Tetragonal Mg5Au3 from first principles

The starting structure is a calculated one from the Alexandria database (agm003220591).

How was it computed?
The geometry is from r2SCAN (our DFT code, 500 eV cutoff) under symmetry constraints. Values from PBEsol (our DFT code) and the machine-learned potential PET-OMat-S follow a separate relaxation.

Computing times, on virtual CPUs of a shared AMD EPYC server
Method | k-points | One run
r2SCAN (our DFT code) | 6×6×6 | 98 s on 1 CPU
r2SCAN (VASP) | 6×6×6 | not given
PBEsol (our DFT code) | 6×6×6 | 57 s on 1 CPU
r2SCAN-L (VASP) | 6×6×6 | not given
r2SCAN+SOC (our DFT code) | 6×6×6 | 68 s on 4 CPUs
TASK (VASP) | 6×6×6 | not given
HSE06 (our DFT code) | 6×6×6 | 55 s on 16 CPUs
PET-OMat-S | n/a | under 1 s on 1 CPU
One run is the wall time to compute the 16-atom cell from scratch, at fixed geometry with those k-points, plus any analysis of its bands, orbitals and charges, which differs between methods.

The density of states is a broadened average over interpolated bands, and can be 20% or more from the value at the Fermi level itself.

Where are the atoms?
The crystal is tetragonal (I4/mcm). Its primitive cell in POSCAR format:
Mg5Au3
1.0
-5.2985 5.2985 2.6689
5.2985 -5.2985 2.6689
5.2985 5.2985 -2.6689
Mg Au
10 6
Direct
0.25 0.75 0.5
0.75 0.25 0.5
0.7202 0.5804 0.3006
0.2798 0.4196 0.6994
0.5804 0.2798 0.8602
0.4196 0.7202 0.1398
0.7798 0.0804 0.8602
0.2202 0.9196 0.1398
0.9196 0.7798 0.6994
0.0804 0.2202 0.3006
0.75 0.75 0
0.25 0.25 0
0.1612 0.6612 0.8224
0.8388 0.3388 0.1776
0.6612 0.8388 0.5
0.3388 0.1612 0.5

What does the calculation predict?
Formation energy (eV/atom): r2SCAN gives −0.540, PBEsol gives −0.525, PET-OMat-S gives −0.529
Volume per atom (Å³): r2SCAN gives 18.73, PBEsol gives 18.59, PET-OMat-S gives 19.24
Bulk modulus (GPa): PBEsol gives 75, PET-OMat-S gives 66
Density of states within 0.4 eV of E_F (states/eV per atom): r2SCAN gives 0.25, PBEsol gives 0.27
Highest phonon at Γ (cm⁻¹): PBEsol gives 435, PET-OMat-S gives 412

It has no band gap in r2SCAN. It has none in HSE06 either.

What is known of its stability?
At 0 K, PBEsol finds no imaginary vibration at the zone centre.